Relaxed structures: Cu4ZnCdAl2Te8

Biaxial strain was applied to Cu4ZnCdAl2Te8 in the (001) plane. Positive strain is tensile. Indices refer to the conventional cell of the ordered crystal (Amm2). On the tetragonal axes of the simpler crystal in which Cd and Zn aren't told apart, (001) is of the type {001}. The atoms and the rest of the lattice relaxed, so that the only stress is the imposed one.

Cu4ZnCdAl2Te8 (Amm2), -1% biaxial strain in the (001) plane, relaxed in r2SCAN (VASP):
{"group": "Amm2", "cell": {"a": 8.447, "b": 8.432, "c": 12.401}, "sites": [["Al", "2a", 0, 0, 0.5012], ["Al", "2b", 0.5, 0, 0.9991], ["Cd", "2a", 0, 0, 0.9992], ["Cu", "8f", 0.2543, 0.2467, 0.2499], ["Te", "4c", 0.2495, 0, 0.3718], ["Te", "4c", 0.2627, 0, 0.8634], ["Te", "4d", 0, 0.2393, 0.6373], ["Te", "4e", 0.5, 0.2479, 0.1278], ["Zn", "2b", 0.5, 0, 0.5004]]}

Cu4ZnCdAl2Te8 (Amm2), -1% biaxial strain in the (001) plane, relaxed in PBEsol (VASP):
{"group": "Amm2", "cell": {"a": 8.388, "b": 8.368, "c": 12.307}, "sites": [["Al", "2a", 0, 0, 0.5008], ["Al", "2b", 0.5, 0, 0.9994], ["Cd", "2a", 0, 0, 0.9993], ["Cu", "8f", 0.2543, 0.2467, 0.2498], ["Te", "4c", 0.2511, 0, 0.3703], ["Te", "4c", 0.2613, 0, 0.8623], ["Te", "4d", 0, 0.2405, 0.6386], ["Te", "4e", 0.5, 0.2496, 0.1292], ["Zn", "2b", 0.5, 0, 0.5003]]}

Cu4ZnCdAl2Te8 (Amm2), -0.5% biaxial strain in the (001) plane, relaxed in r2SCAN (VASP):
{"group": "Amm2", "cell": {"a": 8.49, "b": 8.475, "c": 12.323}, "sites": [["Al", "2a", 0, 0, 0.5011], ["Al", "2b", 0.5, 0, 0.9991], ["Cd", "2a", 0, 0, 0.9991], ["Cu", "8f", 0.2542, 0.2468, 0.2499], ["Te", "4c", 0.2495, 0, 0.3716], ["Te", "4c", 0.2628, 0, 0.8633], ["Te", "4d", 0, 0.2392, 0.6374], ["Te", "4e", 0.5, 0.2478, 0.128], ["Zn", "2b", 0.5, 0, 0.5006]]}

Cu4ZnCdAl2Te8 (Amm2), -0.5% biaxial strain in the (001) plane, relaxed in PBEsol (VASP):
{"group": "Amm2", "cell": {"a": 8.43, "b": 8.411, "c": 12.224}, "sites": [["Al", "2a", 0, 0, 0.5006], ["Al", "2b", 0.5, 0, 0.9996], ["Cd", "2a", 0, 0, 0.9993], ["Cu", "8f", 0.2542, 0.2469, 0.2498], ["Te", "4c", 0.251, 0, 0.3701], ["Te", "4c", 0.2614, 0, 0.8622], ["Te", "4d", 0, 0.2404, 0.6387], ["Te", "4e", 0.5, 0.2497, 0.1294], ["Zn", "2b", 0.5, 0, 0.5002]]}

Cu4ZnCdAl2Te8 (Amm2), +0.5% biaxial strain in the (001) plane, relaxed in r2SCAN (VASP):
{"group": "Amm2", "cell": {"a": 8.575, "b": 8.56, "c": 12.156}, "sites": [["Al", "2a", 0, 0, 0.5008], ["Al", "2b", 0.5, 0, 0.9993], ["Cd", "2a", 0, 0, 0.9993], ["Cu", "8f", 0.254, 0.2471, 0.2499], ["Te", "4c", 0.2494, 0, 0.3712], ["Te", "4c", 0.263, 0, 0.8631], ["Te", "4d", 0, 0.2389, 0.6377], ["Te", "4e", 0.5, 0.2478, 0.1283], ["Zn", "2b", 0.5, 0, 0.5004]]}

Cu4ZnCdAl2Te8 (Amm2), +0.5% biaxial strain in the (001) plane, relaxed in PBEsol (VASP):
{"group": "Amm2", "cell": {"a": 8.515, "b": 8.495, "c": 12.046}, "sites": [["Al", "2a", 0, 0, 0.5006], ["Al", "2b", 0.5, 0, 0.9996], ["Cd", "2a", 0, 0, 0.9991], ["Cu", "8f", 0.2538, 0.2467, 0.2498], ["Te", "4c", 0.2509, 0, 0.3699], ["Te", "4c", 0.2615, 0, 0.8616], ["Te", "4d", 0, 0.2404, 0.639], ["Te", "4e", 0.5, 0.2494, 0.1298], ["Zn", "2b", 0.5, 0, 0.5006]]}

Cu4ZnCdAl2Te8 (Amm2), +1% biaxial strain in the (001) plane, relaxed in r2SCAN (VASP):
{"group": "Amm2", "cell": {"a": 8.618, "b": 8.603, "c": 12.068}, "sites": [["Al", "2a", 0, 0, 0.5007], ["Al", "2b", 0.5, 0, 0.9994], ["Cd", "2a", 0, 0, 0.9993], ["Cu", "8f", 0.2539, 0.2473, 0.2499], ["Te", "4c", 0.2493, 0, 0.3709], ["Te", "4c", 0.263, 0, 0.863], ["Te", "4d", 0, 0.2387, 0.6379], ["Te", "4e", 0.5, 0.2478, 0.1285], ["Zn", "2b", 0.5, 0, 0.5004]]}

Cu4ZnCdAl2Te8 (Amm2), +1% biaxial strain in the (001) plane, relaxed in PBEsol (VASP):
{"group": "Amm2", "cell": {"a": 8.557, "b": 8.537, "c": 11.955}, "sites": [["Al", "2a", 0, 0, 0.5005], ["Al", "2b", 0.5, 0, 0.9997], ["Cd", "2a", 0, 0, 0.9992], ["Cu", "8f", 0.2537, 0.2469, 0.2498], ["Te", "4c", 0.2509, 0, 0.3696], ["Te", "4c", 0.2616, 0, 0.8615], ["Te", "4d", 0, 0.2403, 0.6392], ["Te", "4e", 0.5, 0.2494, 0.1301], ["Zn", "2b", 0.5, 0, 0.5005]]}

Cu4ZnCdAl2Te8 (Amm2), +1% biaxial strain in the (001) plane, other dimensions held, relaxed in r2SCAN (VASP):
{"group": "Amm2", "cell": {"a": 8.618, "b": 8.603, "c": 12.241}, "sites": [["Al", "2a", 0, 0, 0.501], ["Al", "2b", 0.5, 0, 0.999], ["Cd", "2a", 0, 0, 0.9991], ["Cu", "8f", 0.254, 0.247, 0.2499], ["Te", "4c", 0.2492, 0, 0.3714], ["Te", "4c", 0.263, 0, 0.8632], ["Te", "4d", 0, 0.2389, 0.6374], ["Te", "4e", 0.5, 0.2473, 0.1282], ["Zn", "2b", 0.5, 0, 0.5008]]}

Cu4ZnCdAl2Te8 (Amm2), +1% biaxial strain in the (001) plane, other dimensions held, relaxed in PBEsol (VASP):
{"group": "Amm2", "cell": {"a": 8.557, "b": 8.537, "c": 12.136}, "sites": [["Al", "2a", 0, 0, 0.5005], ["Al", "2b", 0.5, 0, 0.9997], ["Cd", "2a", 0, 0, 0.9994], ["Cu", "8f", 0.2538, 0.2474, 0.2498], ["Te", "4c", 0.2507, 0, 0.3696], ["Te", "4c", 0.2616, 0, 0.8621], ["Te", "4d", 0, 0.2401, 0.6388], ["Te", "4e", 0.5, 0.2494, 0.1298], ["Zn", "2b", 0.5, 0, 0.5002]]}
